Monoclinic SnPt2MoS8 from first principles

SnPt2MoS8 was derived from SnPt2MoSe8 (P2/m; itself made from PtSe2 by substitution) by replacing Se by S.

We optimised the atoms and lattice with plane-wave r2SCAN+rVV10 in VASP, keeping the symmetry. For comparison we relaxed it with rev-vdW-DF2 (VASP).

Computing times, on virtual CPUs of a shared Intel Xeon server
Method | k-points | One run
r2SCAN+rVV10 (VASP) | 5×8×3 | 3 min on 6 CPUs
rev-vdW-DF2 (VASP) | 5×8×3 | 86 s on 8 CPUs
One run is the wall time to compute the 12-atom cell from scratch, at fixed geometry with those k-points, plus any analysis of its bands, orbitals and charges, which differs between methods.

A machine-learned potential finds that this structure, once disturbed, distorts and gains at least 29 meV per atom. The formation energy's elemental references include the S8 molecule. The density of states is a broadened average over interpolated bands, and can be 20% or more from the value at the Fermi level itself.

data_SnPt2MoS8
_symmetry_space_group_name_H-M 'P2/m'
_symmetry_Int_Tables_number 10
_cell_length_a 6.202
_cell_length_b 3.524
_cell_length_c 10.94
_cell_angle_alpha 90
_cell_angle_beta 90.76
_cell_angle_gamma 90
loop_
_atom_site_label
_atom_site_fract_x
_atom_site_fract_y
_atom_site_fract_z
S1 0.1701 0.5 0.3788
S2 0.3527 0 0.1205
S3 0.8148 0.5 0.1296
S4 0.3324 0 0.6144
Mo1 0 0 0.5
Sn1 0 0 0
Pt1 0.5 0.5 0
Pt2 0.5 0.5 0.5

Formation energy (eV/atom): r2SCAN+rVV10 gives −0.514, rev-vdW-DF2 gives −0.481
Volume per atom (Å³): r2SCAN+rVV10 gives 19.93, rev-vdW-DF2 gives 19.64
Density of states within 0.4 eV of E_F (states/eV per atom): r2SCAN+rVV10 gives 0.27, rev-vdW-DF2 gives 0.32

It has no band gap in r2SCAN+rVV10, and the states at the Fermi level are mainly Mo d. The hybrid HSE06 in the program VASP has no result, as it failed a test of convergence. The tight-binding model GFN1-xTB has no result, as it relaxes the crystal to another structure.